Relaxed structures: CuMnSb

In CuMnSb, every Cu atom was replaced by Co, Ni, Pd or Au. Each began in the structure of CuMnSb, and the atoms and the lattice relaxed within its symmetry.

NiMnSb (I-4m2), spin-polarized, not the ground state, relaxed in PBEsol (VASP):
{"group": "I-4m2", "cell": {"a": 4.139, "c": 5.788}, "sites": [["Mn", "2b", 0, 0, 0.5], ["Ni", "2d", 0, 0.5, 0.75], ["Sb", "2a", 0, 0, 0]]}

PdMnSb (I-4m2), spin-polarized, not the ground state, relaxed in PBEsol (VASP):
{"group": "I-4m2", "cell": {"a": 4.37, "c": 6.052}, "sites": [["Mn", "2b", 0, 0, 0.5], ["Pd", "2d", 0, 0.5, 0.75], ["Sb", "2a", 0, 0, 0]]}

AuMnSb (I-4m2), spin-polarized, relaxed in PBEsol (VASP):
{"group": "I-4m2", "cell": {"a": 4.509, "c": 6.239}, "sites": [["Au", "2d", 0, 0.5, 0.75], ["Mn", "2b", 0, 0, 0.5], ["Sb", "2a", 0, 0, 0]]}

PdMnSb (I-4m2), held on the lattice of CuMnSb, spin-polarized, relaxed in PBEsol (VASP):
{"group": "I-4m2", "cell": {"a": 4.239, "c": 5.952}, "sites": [["Mn", "2b", 0, 0, 0.5], ["Pd", "2d", 0, 0.5, 0.75], ["Sb", "2a", 0, 0, 0]]}
